Relaxed structures: ZrNI

Biaxial strain was applied to ZrNI in the (0001) plane. Positive strain is tensile. Indices refer to the conventional cell of the ordered crystal (R-3m). The atoms and the rest of the lattice relaxed, so that the only stress is the imposed one.

ZrNI (R-3m), relaxed in rev-vdW-DF2 (CP2K):
{"group": "R-3m", "cell": {"a": 3.737, "c": 31.725}, "sites": [["I", "6c", 0, 0, 0.3898], ["N", "6c", 0, 0, 0.139], ["Zr", "6c", 0, 0, 0.2069]]}

ZrNI (R-3m), -0.5% biaxial strain in the (0001) plane, relaxed in PBE+D3(BJ) (VASP):
{"group": "R-3m", "cell": {"a": 3.688, "c": 31.291}, "sites": [["I", "6c", 0, 0, 0.3886], ["N", "6c", 0, 0, 0.1386], ["Zr", "6c", 0, 0, 0.2076]]}

ZrNI (R-3m), -0.5% biaxial strain in the (0001) plane, relaxed in r2SCAN+rVV10 (VASP):
{"group": "R-3m", "cell": {"a": 3.709, "c": 31.669}, "sites": [["I", "6c", 0, 0, 0.3898], ["N", "6c", 0, 0, 0.1391], ["Zr", "6c", 0, 0, 0.2071]]}

ZrNI (R-3m), -0.5% biaxial strain in the (0001) plane, relaxed in rev-vdW-DF2 (CP2K):
{"group": "R-3m", "cell": {"a": 3.718, "c": 31.805}, "sites": [["I", "6c", 0, 0, 0.3897], ["N", "6c", 0, 0, 0.139], ["Zr", "6c", 0, 0, 0.207]]}

ZrNI (R-3m), -1% biaxial strain in the (0001) plane, relaxed in PBE+D3(BJ) (VASP):
{"group": "R-3m", "cell": {"a": 3.67, "c": 31.382}, "sites": [["I", "6c", 0, 0, 0.3885], ["N", "6c", 0, 0, 0.1386], ["Zr", "6c", 0, 0, 0.2077]]}

ZrNI (R-3m), -1% biaxial strain in the (0001) plane, relaxed in r2SCAN+rVV10 (VASP):
{"group": "R-3m", "cell": {"a": 3.69, "c": 31.751}, "sites": [["I", "6c", 0, 0, 0.3897], ["N", "6c", 0, 0, 0.1391], ["Zr", "6c", 0, 0, 0.2072]]}

ZrNI (R-3m), -1% biaxial strain in the (0001) plane, relaxed in rev-vdW-DF2 (CP2K):
{"group": "R-3m", "cell": {"a": 3.7, "c": 31.895}, "sites": [["I", "6c", 0, 0, 0.3897], ["N", "6c", 0, 0, 0.139], ["Zr", "6c", 0, 0, 0.2071]]}

ZrNI (R-3m), -1.5% biaxial strain in the (0001) plane, relaxed in PBE+D3(BJ) (VASP):
{"group": "R-3m", "cell": {"a": 3.651, "c": 31.461}, "sites": [["I", "6c", 0, 0, 0.3884], ["N", "6c", 0, 0, 0.1387], ["Zr", "6c", 0, 0, 0.2078]]}

ZrNI (R-3m), -1.5% biaxial strain in the (0001) plane, relaxed in r2SCAN+rVV10 (VASP):
{"group": "R-3m", "cell": {"a": 3.671, "c": 31.833}, "sites": [["I", "6c", 0, 0, 0.3896], ["N", "6c", 0, 0, 0.1391], ["Zr", "6c", 0, 0, 0.2073]]}

ZrNI (R-3m), -1.5% biaxial strain in the (0001) plane, relaxed in rev-vdW-DF2 (CP2K):
{"group": "R-3m", "cell": {"a": 3.681, "c": 31.979}, "sites": [["I", "6c", 0, 0, 0.3896], ["N", "6c", 0, 0, 0.139], ["Zr", "6c", 0, 0, 0.2073]]}

ZrNI (R-3m), -1.5% biaxial strain in the (0001) plane, other dimensions held, relaxed in PBE+D3(BJ) (VASP):
{"group": "R-3m", "cell": {"a": 3.651, "c": 31.211}, "sites": [["I", "6c", 0, 0, 0.3877], ["N", "6c", 0, 0, 0.1384], ["Zr", "6c", 0, 0, 0.2081]]}

ZrNI (R-3m), -1.5% biaxial strain in the (0001) plane, other dimensions held, relaxed in r2SCAN+rVV10 (VASP):
{"group": "R-3m", "cell": {"a": 3.671, "c": 31.581}, "sites": [["I", "6c", 0, 0, 0.3889], ["N", "6c", 0, 0, 0.1389], ["Zr", "6c", 0, 0, 0.2076]]}

ZrNI (R-3m), -1.5% biaxial strain in the (0001) plane, other dimensions held, relaxed in rev-vdW-DF2 (CP2K):
{"group": "R-3m", "cell": {"a": 3.681, "c": 31.723}, "sites": [["I", "6c", 0, 0, 0.3889], ["N", "6c", 0, 0, 0.1388], ["Zr", "6c", 0, 0, 0.2075]]}
